Relaxed structures: ScNiF5

One point defect at a time was put into ScNiF5: Ni-on-Sc antisite; Ni vacancy. The perfect cell has 28 atoms. Its lattice was held, and the atoms relaxed.

ScNiF5 (C2/c), spin-polarized, not the ground state, relaxed in r2SCAN+rVV10:
{"group": "C2/c", "cell": {"a": 8.534, "b": 6.337, "c": 7.132, "beta": 114.1}, "sites": [["F", "4e", 0, 0.1232, 0.25], ["F", "8f", 0.0134, 0.3154, 0.9585], ["F", "8f", 0.2491, 0.0368, 0.6334], ["Ni", "4a", 0, 0, 0], ["Sc", "4e", 0, 0.4516, 0.25]]}

A neutral Ni-on-Sc antisite in ScNiF5 (C2/c), 28-atom cell, spin-polarized, not the ground state, relaxed in r2SCAN:
28
Lattice="0 -6.3574 0 -1.3279 3.1787 -6.5368 8.5668 0 0.0194" pbc="T T T"
Ni -1.259 -3.168 -6.519
Ni 2.934 0.007 -6.504
F 2.761 -2.028 -6.29
F 7.021 1.205 -6.235
F 4.7 -0.238 -5.684
F 0.464 -3.403 -5.641
Ni 2.217 -3.327 -4.895
F 6.5 -2.428 -4.886
Sc 6.5 -0.287 -4.886
F 2.217 0.769 -4.895
F 3.969 -3.403 -4.15
F -0.267 -0.238 -4.107
F 1.672 -2.028 -3.5
F 5.979 1.205 -3.536
Ni 5.692 -3.168 -3.272
Ni 1.499 0.007 -3.286
F 5.542 -1.156 -3.033
F 1.161 -4.446 -2.859
F 7.44 -2.943 -2.367
F 3.244 0.203 -2.423
Sc 0.729 -2.895 -1.668
F 4.988 -3.932 -1.624
F 0.773 -0.753 -1.63
Sc 5.032 0.284 -1.586
F 6.888 0.236 -0.868
F 2.517 -2.976 -0.831
F 4.6 -1.267 -0.395
F 0.219 -4.335 -0.221

A neutral Ni-on-Sc antisite in ScNiF5 (C2/c), 28-atom cell, spin-polarized, not the ground state, relaxed in PBEsol:
28
Lattice="0 -6.34 0 -1.3182 3.17 -6.5189 8.5418 0 0.0117" pbc="T T T"
Ni -1.244 -3.156 -6.499
Ni 2.928 0.015 -6.487
F 2.752 -2.007 -6.28
F 7.007 1.197 -6.238
F 4.693 -0.232 -5.673
F 0.468 -3.446 -5.614
Ni 2.215 -3.276 -4.885
F 6.485 -2.414 -4.879
Sc 6.485 -0.281 -4.879
F 2.215 0.778 -4.885
F 3.961 -3.446 -4.155
F -0.264 -0.232 -4.097
F 1.677 -2.007 -3.49
F 5.964 1.197 -3.52
Ni 5.673 -3.156 -3.27
Ni 1.501 0.015 -3.283
F 5.527 -1.156 -3.039
F 1.163 -4.429 -2.845
F 7.42 -2.94 -2.368
F 3.241 0.204 -2.421
Sc 0.723 -2.889 -1.655
F 4.973 -3.924 -1.625
F 0.774 -0.754 -1.626
Sc 5.024 0.281 -1.595
F 6.869 0.23 -0.871
F 2.506 -2.966 -0.829
F 4.584 -1.259 -0.406
F 0.221 -4.326 -0.212

A neutral Ni-on-Sc antisite in ScNiF5 (C2/c), 28-atom cell, spin-polarized, not the ground state, relaxed in r2SCAN+rVV10:
28
Lattice="0 -6.3368 0 -1.3318 3.1684 -6.5156 8.5343 0 0.031" pbc="T T T"
Ni -1.262 -3.157 -6.499
Ni 2.913 0.007 -6.475
F 2.734 -2.022 -6.262
F 6.977 1.201 -6.208
F 4.669 -0.246 -5.654
F 0.452 -3.405 -5.618
Ni 2.202 -3.329 -4.875
F 6.469 -2.42 -4.86
Sc 6.469 -0.29 -4.86
F 2.202 0.776 -4.875
F 3.951 -3.405 -4.132
F -0.266 -0.246 -4.097
F 1.669 -2.022 -3.488
F 5.96 1.201 -3.511
Ni 5.665 -3.157 -3.252
Ni 1.49 0.007 -3.275
F 5.507 -1.152 -3.016
F 1.145 -4.43 -2.854
F 3.225 0.21 -2.407
F 7.403 -2.923 -2.342
Sc 0.723 -2.88 -1.662
F 4.965 -3.919 -1.61
F 0.77 -0.751 -1.625
Sc 5.012 0.288 -1.573
F 6.867 0.245 -0.861
F 2.51 -2.958 -0.828
F 4.59 -1.262 -0.38
F 0.227 -4.321 -0.219

A neutral Ni vacancy in ScNiF5 (C2/c), 28-atom cell, spin-polarized, not the ground state, relaxed in r2SCAN:
{"group": "P-1", "cell": {"a": 6.357, "b": 7.389, "c": 8.567, "alpha": 100.47, "beta": 90.0, "gamma": 115.48}, "sites": [["F", "2i", 0.0169, 0.8648, 0.1958], ["F", "2i", 0.0932, 0.5499, 0.7769], ["F", "2i", 0.1619, 0.3734, 0.4252], ["F", "2i", 0.2035, 0.0301, 0.538], ["F", "2i", 0.2422, 0.2578, 0.1233], ["F", "2i", 0.2637, 0.7407, 0.3764], ["F", "2i", 0.3161, 0.9779, 0.9489], ["F", "2i", 0.3289, 0.6262, 0.0692], ["F", "2i", 0.4214, 0.446, 0.7174], ["F", "2i", 0.4806, 0.8625, 0.6749], ["Ni", "1f", 0.5, 0, 0.5], ["Ni", "2i", 0.2423, 0.4897, 0.2431], ["Sc", "2i", 0.0803, 0.2501, 0.6301], ["Sc", "2i", 0.4466, 0.7767, 0.8857]]}

A neutral Ni vacancy in ScNiF5 (C2/c), 28-atom cell, spin-polarized, not the ground state, relaxed in PBEsol (doubtful):
{"group": "P-1", "cell": {"a": 6.34, "b": 7.368, "c": 8.542, "alpha": 100.38, "beta": 90.0, "gamma": 115.48}, "sites": [["F", "2i", 0.006, 0.8664, 0.2013], ["F", "2i", 0.0958, 0.5463, 0.7783], ["F", "2i", 0.1611, 0.3688, 0.4149], ["F", "2i", 0.2021, 0.0264, 0.5322], ["F", "2i", 0.2485, 0.271, 0.1237], ["F", "2i", 0.2656, 0.7337, 0.3776], ["F", "2i", 0.3089, 0.9733, 0.962], ["F", "2i", 0.3352, 0.6289, 0.0766], ["F", "2i", 0.4167, 0.4444, 0.7084], ["F", "2i", 0.4774, 0.8685, 0.6813], ["Ni", "1f", 0.5, 0, 0.5], ["Ni", "2i", 0.2497, 0.4968, 0.2459], ["Sc", "2i", 0.0793, 0.2508, 0.6259], ["Sc", "2i", 0.4419, 0.775, 0.8861]]}

A neutral Ni vacancy in ScNiF5 (C2/c), 28-atom cell, spin-polarized, not the ground state, relaxed in r2SCAN+rVV10:
{"group": "P-1", "cell": {"a": 6.337, "b": 7.366, "c": 8.534, "alpha": 100.6, "beta": 90.0, "gamma": 115.47}, "sites": [["F", "2i", 0.0204, 0.8639, 0.1939], ["F", "2i", 0.094, 0.551, 0.7764], ["F", "2i", 0.1627, 0.3733, 0.4262], ["F", "2i", 0.2029, 0.0294, 0.5403], ["F", "2i", 0.2372, 0.2542, 0.1221], ["F", "2i", 0.2637, 0.7404, 0.376], ["F", "2i", 0.3179, 0.9794, 0.9448], ["F", "2i", 0.327, 0.6244, 0.0681], ["F", "2i", 0.4222, 0.4484, 0.7201], ["F", "2i", 0.4837, 0.8601, 0.6731], ["Ni", "1f", 0.5, 0, 0.5], ["Ni", "2i", 0.2407, 0.4881, 0.2424], ["Sc", "2i", 0.0801, 0.2505, 0.6312], ["Sc", "2i", 0.4487, 0.7765, 0.8854]]}
